Magnetic moments of Ag2Mn2OF6 (Fd-3m)

The starting structure is that of Hg2Zn2OF6 (Fd-3m), with Zn replaced by Mn, and Hg replaced by Ag.

VASP relaxed the atoms and the lattice in PBE+U, with PBE PAW potentials (O, F, Mn_pv, Ag), a 520 eV cutoff, Gaussian smearing of 0.05 eV, U = 3.9 eV on Mn d and 4×4×4 k-points along the computed cell's own vectors. r2SCAN was run once at that geometry, with no U, from the same starting spins. The spins are collinear and spin–orbit coupling is left out, so no moment has an orbital part. An atom's moment is the part within a sphere round it, so the atoms' moments needn't add up to the cell's. In a test, such moments on V to Ni lay typically 0.2 to 0.4 μB from measured ordered moments. In a test, a search of spin orders like the one below ended with antiparallel spins for three in four known antiferromagnets, and with parallel ones for seven in eight ferromagnets.

Computing times, on virtual CPUs of a shared server
Method | k-points | Work | Runs | Total CPU time
PBE+U (VASP) | 4×4×4 | 1 cell of 22 atoms, relaxed | 5 | 7.8 h
r2SCAN (VASP) | 4×4×4 | 1 cell of 22 atoms, fixed geometry | 1 | 68 min
A total includes any relaxation, mostly from another method's geometry, and further runs for band edges, spin states, other properties or references, whose cells and meshes can differ.

In a metal, r2SCAN tends to overstate moments. The PBE+U formation energy is against the pure elements, each relaxed by the same method but with no U on Mn. It includes the fitted corrections of Wang et al. (2021) that the Materials Project uses: −0.687 eV for each O, −0.462 eV for each F and −1.668 eV for each Mn. In a test on known compounds, such values lay typically 0.05 eV per atom from measured enthalpies, and over 0.18 in one case of ten. It doesn't show whether the crystal is stable against other compounds.

The crystal is cubic, Fd-3m (No. 227, origin choice 1), with a = 10.689 Å. These and the sites are of the conventional cell, and the computed one has 22 atoms.

Element | Site | Position | Spin moment in PBE+U (μB) | Spin moment in r2SCAN (μB)
O | 8b | 0, 0, 1/2 | −0.46 | 0.06
F | 48f | 0, 0, 0.1955 | 0.00 | 0.04
Mn | 16c | 0.1250, 0.1250, 0.1250 | 4.43 | 4.26
Ag | 16d | 0.1250, 0.1250, 0.6250 | −0.28 | 0.04

Net spin moment of the 22-atom cell: PBE+U gives 16.00 μB, r2SCAN gives 18.42 μB
Formation energy: PBE+U gives −2.086 eV/atom
Volume: PBE+U gives 13.88 Å³ per atom

In PBE+U the state given has antiparallel spins that don't cancel, and no gap or one of under 0.1 eV. Its spins started with sizes of 5 μB on Mn. The crystal was first relaxed from a start with parallel spins, and two other patterns of signs were then tried at that geometry. The first state is the one given. The nearest other had antiparallel spins that don't cancel, with a net moment of 6.59 μB for this cell, and lay 79 meV per atom of Mn above it. An order that wasn't tried may lie lower. The relaxation kept the symmetry of the atoms and their starting spins. Any distortions of under 0.02 Å were then averaged out. r2SCAN reached another spin state than PBE+U did.